Relaxed structures: In5AlP4Sb2

A uniaxial stress strained In5AlP4Sb2 along [010]. Positive strain is tensile. Indices refer to the conventional cell of the ordered crystal (Cm). The atoms and the rest of the lattice relaxed, so that the only stress is the imposed one.

In5AlP4Sb2 (Cm), relaxed in r2SCAN (VASP):
{"group": "Cm", "cell": {"a": 22.256, "b": 4.285, "c": 7.404, "beta": 109.35}, "sites": [["Al", "2a", 0.3282, 0, 0.6877], ["In", "2a", 0.0006, 0.5, 0.4873], ["In", "2a", 0.0065, 0, 0.0181], ["In", "2a", 0.1616, 0.5, 0.3279], ["In", "2a", 0.1657, 0, 0.8288], ["In", "2a", 0.3376, 0.5, 0.1511], ["P", "2a", 0.1238, 0.5, 0.6233], ["P", "2a", 0.1269, 0, 0.1244], ["P", "2a", 0.291, 0, 0.9518], ["P", "2a", 0.4609, 0.5, 0.2899], ["Sb", "2a", 0.2938, 0.5, 0.4693], ["Sb", "2a", 0.4533, 0, 0.7904]]}

In5AlP4Sb2 (Cm), relaxed in PBEsol (VASP):
{"group": "Cm", "cell": {"a": 22.165, "b": 4.266, "c": 7.374, "beta": 109.37}, "sites": [["Al", "2a", 0.1722, 0.5, 0.3117], ["In", "2a", 0.1622, 0, 0.8494], ["In", "2a", 0.3345, 0.5, 0.1715], ["In", "2a", 0.3383, 0, 0.672], ["In", "2a", 0.4932, 0.5, 0.9815], ["In", "2a", 0.4994, 0, 0.513], ["P", "2a", 0.0391, 0, 0.7104], ["P", "2a", 0.2094, 0.5, 0.0466], ["P", "2a", 0.3728, 0.5, 0.8754], ["P", "2a", 0.3762, 0, 0.3769], ["Sb", "2a", 0.0467, 0.5, 0.2099], ["Sb", "2a", 0.206, 0, 0.5316]]}

In5AlP4Sb2 (Cm), relaxed in optPBE-vdW (VASP):
{"group": "Cm", "cell": {"a": 22.559, "b": 4.343, "c": 7.505, "beta": 109.32}, "sites": [["Al", "2a", 0.3279, 0, 0.6881], ["In", "2a", 0.0004, 0.5, 0.4876], ["In", "2a", 0.0066, 0, 0.0177], ["In", "2a", 0.1618, 0.5, 0.3282], ["In", "2a", 0.1657, 0, 0.8284], ["In", "2a", 0.3377, 0.5, 0.1513], ["P", "2a", 0.1236, 0.5, 0.623], ["P", "2a", 0.127, 0, 0.1244], ["P", "2a", 0.2911, 0, 0.9513], ["P", "2a", 0.4611, 0.5, 0.2896], ["Sb", "2a", 0.2941, 0.5, 0.4704], ["Sb", "2a", 0.4529, 0, 0.7902]]}

In5AlP4Sb2 (Cm), -1% uniaxial strain along [010], relaxed in r2SCAN (VASP):
{"group": "Cm", "cell": {"a": 22.267, "b": 4.242, "c": 7.429, "beta": 109.14}, "sites": [["Al", "2a", 0.3283, 0, 0.6884], ["In", "2a", 0.0007, 0.5, 0.4881], ["In", "2a", 0.0067, 0, 0.019], ["In", "2a", 0.1618, 0.5, 0.3286], ["In", "2a", 0.1658, 0, 0.8291], ["In", "2a", 0.3377, 0.5, 0.1517], ["P", "2a", 0.1236, 0.5, 0.6226], ["P", "2a", 0.1268, 0, 0.1237], ["P", "2a", 0.2909, 0, 0.9513], ["P", "2a", 0.4608, 0.5, 0.2892], ["Sb", "2a", 0.2937, 0.5, 0.4686], ["Sb", "2a", 0.4532, 0, 0.7898]]}

In5AlP4Sb2 (Cm), -1% uniaxial strain along [010], relaxed in PBEsol (VASP):
{"group": "Cm", "cell": {"a": 22.177, "b": 4.223, "c": 7.4, "beta": 109.15}, "sites": [["Al", "2a", 0.328, 0, 0.6891], ["In", "2a", 0.0007, 0.5, 0.4878], ["In", "2a", 0.0071, 0, 0.0195], ["In", "2a", 0.1619, 0.5, 0.3287], ["In", "2a", 0.1656, 0, 0.8288], ["In", "2a", 0.3378, 0.5, 0.1511], ["P", "2a", 0.1236, 0.5, 0.6223], ["P", "2a", 0.1271, 0, 0.1239], ["P", "2a", 0.2904, 0, 0.9527], ["P", "2a", 0.4608, 0.5, 0.2889], ["Sb", "2a", 0.2939, 0.5, 0.4676], ["Sb", "2a", 0.4532, 0, 0.7896]]}

In5AlP4Sb2 (Cm), -1% uniaxial strain along [010], relaxed in optPBE-vdW (VASP):
{"group": "Cm", "cell": {"a": 22.571, "b": 4.3, "c": 7.531, "beta": 109.11}, "sites": [["Al", "2a", 0.3281, 0, 0.6887], ["In", "2a", 0.0005, 0.5, 0.4883], ["In", "2a", 0.0068, 0, 0.0186], ["In", "2a", 0.162, 0.5, 0.3289], ["In", "2a", 0.1657, 0, 0.8288], ["In", "2a", 0.3378, 0.5, 0.1517], ["P", "2a", 0.1235, 0.5, 0.6223], ["P", "2a", 0.1269, 0, 0.1238], ["P", "2a", 0.2909, 0, 0.9507], ["P", "2a", 0.4609, 0.5, 0.2889], ["Sb", "2a", 0.294, 0.5, 0.4697], ["Sb", "2a", 0.4528, 0, 0.7897]]}

In5AlP4Sb2 (Cm), -0.5% uniaxial strain along [010], relaxed in r2SCAN (VASP):
{"group": "Cm", "cell": {"a": 22.261, "b": 4.264, "c": 7.417, "beta": 109.24}, "sites": [["Al", "2a", 0.1718, 0.5, 0.3119], ["In", "2a", 0.1623, 0, 0.8486], ["In", "2a", 0.3342, 0.5, 0.1711], ["In", "2a", 0.3383, 0, 0.6717], ["In", "2a", 0.4934, 0.5, 0.9815], ["In", "2a", 0.4994, 0, 0.5123], ["P", "2a", 0.0392, 0, 0.7105], ["P", "2a", 0.2091, 0.5, 0.0485], ["P", "2a", 0.3731, 0.5, 0.8759], ["P", "2a", 0.3763, 0, 0.377], ["Sb", "2a", 0.0468, 0.5, 0.2099], ["Sb", "2a", 0.2062, 0, 0.5311]]}

In5AlP4Sb2 (Cm), -0.5% uniaxial strain along [010], relaxed in PBEsol (VASP):
{"group": "Cm", "cell": {"a": 22.171, "b": 4.244, "c": 7.387, "beta": 109.26}, "sites": [["Al", "2a", 0.3279, 0, 0.6887], ["In", "2a", 0.0006, 0.5, 0.4874], ["In", "2a", 0.007, 0, 0.019], ["In", "2a", 0.1618, 0.5, 0.3284], ["In", "2a", 0.1655, 0, 0.8286], ["In", "2a", 0.3378, 0.5, 0.1508], ["P", "2a", 0.1237, 0.5, 0.6227], ["P", "2a", 0.1271, 0, 0.1242], ["P", "2a", 0.2905, 0, 0.953], ["P", "2a", 0.4608, 0.5, 0.2893], ["Sb", "2a", 0.294, 0.5, 0.468], ["Sb", "2a", 0.4532, 0, 0.7899]]}

In5AlP4Sb2 (Cm), -0.5% uniaxial strain along [010], relaxed in optPBE-vdW (VASP):
{"group": "Cm", "cell": {"a": 22.565, "b": 4.321, "c": 7.518, "beta": 109.21}, "sites": [["Al", "2a", 0.328, 0, 0.6884], ["In", "2a", 0.0005, 0.5, 0.4879], ["In", "2a", 0.0067, 0, 0.0181], ["In", "2a", 0.1619, 0.5, 0.3285], ["In", "2a", 0.1657, 0, 0.8286], ["In", "2a", 0.3378, 0.5, 0.1515], ["P", "2a", 0.1236, 0.5, 0.6226], ["P", "2a", 0.127, 0, 0.1241], ["P", "2a", 0.291, 0, 0.951], ["P", "2a", 0.461, 0.5, 0.2892], ["Sb", "2a", 0.294, 0.5, 0.47], ["Sb", "2a", 0.4528, 0, 0.79]]}

In5AlP4Sb2 (Cm), +0.5% uniaxial strain along [010], relaxed in r2SCAN (VASP):
{"group": "Cm", "cell": {"a": 22.237, "b": 4.306, "c": 7.391, "beta": 109.36}, "sites": [["Al", "2a", 0.3281, 0, 0.9688], ["In", "2a", 0.0005, 0.5, 0.5141], ["In", "2a", 0.0064, 0, 0.9951], ["In", "2a", 0.1616, 0.5, 0.9955], ["In", "2a", 0.1657, 0, 0.5028], ["In", "2a", 0.3375, 0.5, 0.5243], ["P", "2a", 0.1238, 0.5, 0.624], ["P", "2a", 0.127, 0, 0.1292], ["P", "2a", 0.2911, 0, 0.6302], ["P", "2a", 0.461, 0.5, 0.6317], ["Sb", "2a", 0.2939, 0.5, 0.1182], ["Sb", "2a", 0.4534, 0, 0.1161]]}

In5AlP4Sb2 (Cm), +0.5% uniaxial strain along [010], relaxed in PBEsol (VASP):
{"group": "Cm", "cell": {"a": 22.141, "b": 4.287, "c": 7.361, "beta": 109.35}, "sites": [["Al", "2a", 0.3278, 0, 0.9676], ["In", "2a", 0.0005, 0.5, 0.5145], ["In", "2a", 0.0067, 0, 0.9955], ["In", "2a", 0.1616, 0.5, 0.9955], ["In", "2a", 0.1655, 0, 0.5026], ["In", "2a", 0.3377, 0.5, 0.5252], ["P", "2a", 0.1239, 0.5, 0.6242], ["P", "2a", 0.1272, 0, 0.1294], ["P", "2a", 0.2907, 0, 0.6278], ["P", "2a", 0.461, 0.5, 0.6321], ["Sb", "2a", 0.2941, 0.5, 0.1194], ["Sb", "2a", 0.4533, 0, 0.1163]]}

In5AlP4Sb2 (Cm), +0.5% uniaxial strain along [010], relaxed in optPBE-vdW (VASP):
{"group": "Cm", "cell": {"a": 22.549, "b": 4.365, "c": 7.493, "beta": 109.39}, "sites": [["Al", "2a", 0.3279, 0, 0.9679], ["In", "2a", 0.0004, 0.5, 0.5135], ["In", "2a", 0.0065, 0, 0.9958], ["In", "2a", 0.1617, 0.5, 0.9957], ["In", "2a", 0.1656, 0, 0.5031], ["In", "2a", 0.3377, 0.5, 0.5243], ["P", "2a", 0.1237, 0.5, 0.6241], ["P", "2a", 0.127, 0, 0.1294], ["P", "2a", 0.2912, 0, 0.6308], ["P", "2a", 0.4612, 0.5, 0.6324], ["Sb", "2a", 0.2941, 0.5, 0.1175], ["Sb", "2a", 0.4529, 0, 0.1154]]}

In5AlP4Sb2 (Cm), +1% uniaxial strain along [010], relaxed in r2SCAN (VASP):
{"group": "Cm", "cell": {"a": 22.199, "b": 4.328, "c": 7.379, "beta": 109.22}, "sites": [["Al", "2a", 0.328, 0, 0.9691], ["In", "2a", 0.0005, 0.5, 0.5144], ["In", "2a", 0.0063, 0, 0.9954], ["In", "2a", 0.1615, 0.5, 0.9956], ["In", "2a", 0.1656, 0, 0.5028], ["In", "2a", 0.3375, 0.5, 0.5244], ["P", "2a", 0.1239, 0.5, 0.6238], ["P", "2a", 0.127, 0, 0.1289], ["P", "2a", 0.2912, 0, 0.6301], ["P", "2a", 0.4611, 0.5, 0.6316], ["Sb", "2a", 0.294, 0.5, 0.118], ["Sb", "2a", 0.4535, 0, 0.1159]]}

In5AlP4Sb2 (Cm), +1% uniaxial strain along [010], relaxed in PBEsol (VASP):
{"group": "Cm", "cell": {"a": 22.1, "b": 4.308, "c": 7.348, "beta": 109.2}, "sites": [["Al", "2a", 0.3277, 0, 0.9679], ["In", "2a", 0.0005, 0.5, 0.5148], ["In", "2a", 0.0066, 0, 0.9957], ["In", "2a", 0.1615, 0.5, 0.9956], ["In", "2a", 0.1654, 0, 0.5026], ["In", "2a", 0.3377, 0.5, 0.5254], ["P", "2a", 0.1239, 0.5, 0.6239], ["P", "2a", 0.1272, 0, 0.1291], ["P", "2a", 0.2908, 0, 0.6277], ["P", "2a", 0.4611, 0.5, 0.6319], ["Sb", "2a", 0.2941, 0.5, 0.1192], ["Sb", "2a", 0.4534, 0, 0.1162]]}

In5AlP4Sb2 (Cm), +1% uniaxial strain along [010], relaxed in optPBE-vdW (VASP):
{"group": "Cm", "cell": {"a": 22.51, "b": 4.386, "c": 7.48, "beta": 109.25}, "sites": [["Al", "2a", 0.3278, 0, 0.9681], ["In", "2a", 0.0003, 0.5, 0.5138], ["In", "2a", 0.0064, 0, 0.9961], ["In", "2a", 0.1616, 0.5, 0.9959], ["In", "2a", 0.1656, 0, 0.5032], ["In", "2a", 0.3377, 0.5, 0.5245], ["P", "2a", 0.1238, 0.5, 0.624], ["P", "2a", 0.1271, 0, 0.1292], ["P", "2a", 0.2913, 0, 0.6307], ["P", "2a", 0.4612, 0.5, 0.6323], ["Sb", "2a", 0.2942, 0.5, 0.1172], ["Sb", "2a", 0.453, 0, 0.1152]]}

In5AlP4Sb2 (Cm), +1% uniaxial strain along [010], other dimensions held, relaxed in r2SCAN (VASP):
{"group": "Cm", "cell": {"a": 22.256, "b": 4.328, "c": 7.404, "beta": 109.34}, "sites": [["Al", "2a", 0.3281, 0, 0.6872], ["In", "2a", 0.0005, 0.5, 0.4866], ["In", "2a", 0.0063, 0, 0.0174], ["In", "2a", 0.1615, 0.5, 0.3273], ["In", "2a", 0.1656, 0, 0.8283], ["In", "2a", 0.3374, 0.5, 0.1506], ["P", "2a", 0.1239, 0.5, 0.6237], ["P", "2a", 0.127, 0, 0.125], ["P", "2a", 0.2912, 0, 0.9521], ["P", "2a", 0.461, 0.5, 0.2905], ["Sb", "2a", 0.294, 0.5, 0.4701], ["Sb", "2a", 0.4536, 0, 0.7912]]}

In5AlP4Sb2 (Cm), +1% uniaxial strain along [010], other dimensions held, relaxed in PBEsol (VASP):
{"group": "Cm", "cell": {"a": 22.165, "b": 4.308, "c": 7.374, "beta": 109.37}, "sites": [["Al", "2a", 0.3278, 0, 0.6876], ["In", "2a", 0.0005, 0.5, 0.4863], ["In", "2a", 0.0066, 0, 0.0177], ["In", "2a", 0.1616, 0.5, 0.3273], ["In", "2a", 0.1654, 0, 0.8281], ["In", "2a", 0.3376, 0.5, 0.15], ["P", "2a", 0.1239, 0.5, 0.6237], ["P", "2a", 0.1272, 0, 0.1253], ["P", "2a", 0.2908, 0, 0.9537], ["P", "2a", 0.461, 0.5, 0.2903], ["Sb", "2a", 0.2941, 0.5, 0.4692], ["Sb", "2a", 0.4535, 0, 0.7909]]}

In5AlP4Sb2 (Cm), +1% uniaxial strain along [010], other dimensions held, relaxed in optPBE-vdW (VASP):
{"group": "Cm", "cell": {"a": 22.559, "b": 4.386, "c": 7.506, "beta": 109.32}, "sites": [["Al", "2a", 0.3279, 0, 0.6876], ["In", "2a", 0.0003, 0.5, 0.4869], ["In", "2a", 0.0064, 0, 0.017], ["In", "2a", 0.1617, 0.5, 0.3275], ["In", "2a", 0.1656, 0, 0.8279], ["In", "2a", 0.3376, 0.5, 0.1508], ["P", "2a", 0.1237, 0.5, 0.6234], ["P", "2a", 0.127, 0, 0.125], ["P", "2a", 0.2913, 0, 0.9516], ["P", "2a", 0.4612, 0.5, 0.2902], ["Sb", "2a", 0.2942, 0.5, 0.4712], ["Sb", "2a", 0.4531, 0, 0.7911]]}
